Magnetic moments of Ho2Ni12P7 (P-6)

The starting structure is Materials Project mp-28412.

Method
VASP relaxed the atoms and the lattice in PBE, with PBE PAW potentials (P, Ni_pv, Ho_3), a 520 eV cutoff, Gaussian smearing of 0.1 eV and 4×4×7 k-points along the computed cell's own vectors. The spins are collinear and spin–orbit coupling is left out, so no moment has an orbital part. An atom's moment is the part within a sphere round it, so the atoms' moments needn't add up to the cell's.

Computing times, on virtual CPUs of a shared server
Method | k-points | Work | Runs | Total CPU time
PBE (VASP) | 4×4×7 | 1 cell of 21 atoms, relaxed | 4 | 5.3 h
A total includes any relaxation, mostly from another method's geometry, and further runs for band edges, spin states, other properties or references, whose cells and meshes can differ.

The 4f electrons of Ho are frozen in the core, as in Ho³⁺, so no computed moment includes theirs. By Hund's rules the free ion has 10 μB, from spin and orbit together, and a crystal's field can lower that. The PBE formation energy is against the pure elements, each relaxed by the same method, and has no fitted corrections. In a test on known compounds, such values lay typically 0.05 eV per atom from measured enthalpies, and over 0.18 in one case of ten. It doesn't show whether the crystal is stable against other compounds.

Results
Property | Method and value
Net spin moment of the 21-atom cell, without the 4f electrons of Ho | PBE gives 0.00 μB
Formation energy | PBE gives −0.783 eV/atom
Volume | PBE gives 12.33 Å³ per atom

In PBE the state given has no atom with a moment of 0.1 μB or more, and no gap or one of under 0.1 eV. Its spins started with sizes of 1.5 μB on Ni. The crystal was first relaxed from a start with parallel spins, and two other patterns of signs were then tried at that geometry. Both ended with much the same moments as the first. An order that wasn't tried may lie lower. The relaxation kept the symmetry of the atoms and their starting spins. Any distortions of under 0.02 Å were then averaged out.

Structure
The crystal is hexagonal, P-6 (No. 174), with a = 9.016 Å, c = 3.678 Å. These and the sites are of the conventional cell, and the computed one has 21 atoms.

Element | Site | Position | Spin moment in PBE, without the 4f electrons of Ho (μB)
P | 1c | 1/3, 2/3, 0 | 0.00
P | 3k | 0.2227, 0.2613, 1/2 | 0.00
P | 3j | 0.4465, 0.0740, 0 | 0.00
Ni | 3k | 0.2838, 0.0480, 1/2 | 0.00
Ni | 3j | 0.1813, 0.3918, 0 | 0.00
Ni | 3k | 0.1177, 0.5723, 1/2 | 0.00
Ni | 3j | 0.3945, 0.2933, 0 | 0.00
Ho | 1a | 0, 0, 0 | 0.00
Ho | 1f | 2/3, 1/3, 1/2 | 0.00